KLiBiNbO6 (R3)

KLiBiNbO6 was modelled from Li2TaNbO6 (R3; itself made from LiTaO3 by substitution) by replacing Ta by Bi, then replacing 50% of the Li by K in an ordered pattern.

VASP relaxed the cell in PBE, with PBE PAW potentials (Li_sv, O, K_sv, Nb_sv, Bi_d), a 520 eV cutoff, Gaussian smearing of 0.02 eV. A copy was also relaxed with the machine-learned potential MACE-MPA-0.

Computing times, on virtual CPUs of a shared server
Method | k-points | One run
PBE (VASP) | 6×6×6 | 3.2 min on 1 CPU
MACE-MPA-0 | n/a | under 1 s on 1 CPU
One run is the wall time to compute the 10-atom cell from scratch, at fixed geometry with those k-points, plus any analysis of its bands, orbitals and charges, which differs between methods.

Spin-orbit coupling is left out of the properties listed below, though the crystal holds Bi. In PBE, the valence edge lies off the points of symmetry and was only roughly located, which at times puts the hole mass 10% or more off.

Trigonal, R3 (No. 146, hexagonal axes), with a = 5.740 Å, c = 14.229 Å
K 3a (0, 0, 0.2489)
Li 3a (0, 0, 0.8070)
O 9b (0.5581, 0.0307, 0.2355), 9b (0.0919, 0.3235, 0.0712)
Nb 3a (0, 0, 0.0029)
Bi 3a (0, 0, 0.4975)

Li has 3 O at 2.04 Å; Nb has 6 O at 1.92 to 2.09 Å; Bi has 6 O at 2.09 to 2.20 Å.

At 0 K, MACE-MPA-0 finds it unstable against strain.

Property | Method and value
Band gap (eV) | PBE gives 0.80
Formation energy (eV/atom) | PBE gives −1.798, MACE-MPA-0 gives −1.889
Volume per atom (Å³) | PBE gives 13.53, MACE-MPA-0 gives 13.85
Harmonic-mean electron mass (m_e) | PBE gives 0.465
Harmonic-mean hole mass (m_e) | PBE gives 2.43

In PBE the gap is indirect; the valence edge is mainly O p; the conduction edge is mainly O p and Bi s.